Computed properties of InGa5P3As3 (P31m)

This crystal was modelled from In2PAs (P3m1; itself made from InP by substitution) by replacing 83.3% of the In by Ga in an ordered pattern.

We optimised the atoms and lattice with plane-wave PBE, keeping the symmetry. For comparison we relaxed it with the machine-learned potential PET-OMat-S and r2SCAN.

Computing times, on virtual CPUs of a shared Intel Xeon (Granite Rapids) server
Method | k-points | One run
PBE | 4×4×4 | 91 s on 1 CPU
r2SCAN | 4×4×4 | 58 s on 1 CPU
PET-OMat-S | n/a | under 1 s on 1 CPU
One run is the wall time to compute the 12-atom cell from scratch, at fixed geometry with those k-points, plus any analysis of its bands, orbitals and charges, which differs between methods.

The formation energy's elemental references include orthorhombic P.

The crystal is trigonal (P31m). Its primitive cell in POSCAR format:
InGa5P3As3
1.0
0 0 6.62
0 6.9545 0
-6.0228 -3.4773 0
P As Ga In
3 3 5 1
Direct
0.3716 0 0.6667
0.3716 0.3333 0.3333
0.396 0.6667 0
0.8689 0.0186 0
0.8689 0.3147 0.648
0.8689 0.6667 0.352
0.493 0.0045 0
0.493 0.3288 0.6622
0.493 0.6667 0.3378
0.0087 0 0.6667
0.0087 0.3333 0.3333
0.0077 0.6667 0

Method | Band gap (eV) | Formation energy (eV/atom) | Volume per atom (Å³) | Bulk modulus (GPa)
PBE | 0.36 | −0.332 | 23.11 | 65
PET-OMat-S | n/a | −0.323 | 23.19 | 62
r2SCAN | 0.99 | −0.439 | 22.32 | n/a

In PBE the gap is direct in this ordered cell; the valence edge is mainly As p and P p; the conduction edge is mainly Ga s and P s.

At 0 K, PBE finds no imaginary vibration at the zone centre. Its PBE energy of mixing from In2PAs and Ga2PAs in the P3m1 structure is +16 meV/atom.